Relaxed structures: MoTe2

The amount of As in a sheet of MoTe2 was varied, by putting it in place of one Te atom in cells of 36, 21 and 12 atoms. In each cell the atoms and the in-plane lattice relaxed.

As substituting for Te in a sheet of MoTe2, 4.17% As, relaxed in PBE (Quantum ESPRESSO):
36
Lattice="0 12.3021 0 -10.6539 -6.151 0 0 0 16.6341" pbc="T T F"
Te 0 2.05 6.395
Te -7.104 -4.098 6.505
Te -8.877 -1.027 6.505
Te -5.321 -1.022 6.518
Te -7.103 2.05 6.523
Te -3.55 2.053 6.505
Te -8.881 5.125 6.505
Te -5.333 5.129 6.518
Te -1.777 5.124 6.505
Te -3.551 8.201 6.523
Te 0 8.195 6.518
Te -1.773 11.277 6.505
Mo -8.949 -5.085 8.289
Mo -7.106 -2.052 8.325
Mo -3.543 -2.044 8.336
Mo -8.88 1.015 8.336
Mo -5.317 1.029 8.336
Mo -1.705 1.066 8.289
Mo 0 4.019 8.289
Mo -7.111 4.107 8.336
Mo -3.548 4.099 8.325
Mo -5.337 7.18 8.336
Mo -1.774 7.166 8.336
Mo 0 10.255 8.325
As 0 2.05 9.96
Te -7.162 -4.108 10.134
Te -8.914 -1.073 10.134
Te -1.752 -0.971 10.134
Te -3.492 2.043 10.134
Te -1.74 5.078 10.134
Te -8.902 5.18 10.134
Te -5.329 -1.027 10.15
Te -7.103 2.05 10.155
Te -5.324 5.124 10.15
Te -3.551 8.201 10.155
Te 0 8.204 10.15

As substituting for Te in a sheet of MoTe2, 7.14% As, spin-polarized, relaxed in PBE (Quantum ESPRESSO):
21
Lattice="-8.8589 3.0688 0 1.7718 -9.2064 0 0 0 16.6341" pbc="T T F"
Te -7.087 -4.092 6.412
Te -1.773 -7.162 6.511
Te -3.547 -4.09 6.522
Te 0 -4.096 6.522
Te -5.316 -1.021 6.511
Te -1.768 -1.021 6.522
Te -7.085 2.046 6.511
Mo 0.065 -8.137 8.311
Mo -5.388 -5.082 8.311
Mo -1.774 -5.126 8.338
Mo -7.079 -2.125 8.311
Mo -3.552 -2.038 8.338
Mo 0.011 -2.042 8.338
Mo -5.315 1.023 8.343
As -7.087 -4.092 9.958
Te -3.584 -4.097 10.144
Te 0.025 -4.124 10.144
Te -1.756 -0.986 10.144
Te -1.733 -7.173 10.157
Te -5.346 -1.05 10.157
Te -7.096 2.086 10.157

As substituting for Te in a sheet of MoTe2, 12.5% As, spin-polarized, relaxed in PBE (Quantum ESPRESSO) (doubtful):
12
Lattice="7.0625 0 0 -3.5313 6.1163 0 0 0 16.6341" pbc="T T F"
Te 0 2.039 6.414
Te 3.531 2.04 6.531
Te -1.767 5.096 6.531
Te 1.767 5.096 6.531
Mo 1.688 1.064 8.336
Mo 5.375 1.064 8.336
Mo 0 3.988 8.336
Mo 3.531 4.078 8.344
As 0 2.039 9.974
Te 3.531 2.026 10.158
Te -1.754 5.104 10.158
Te 1.754 5.104 10.158
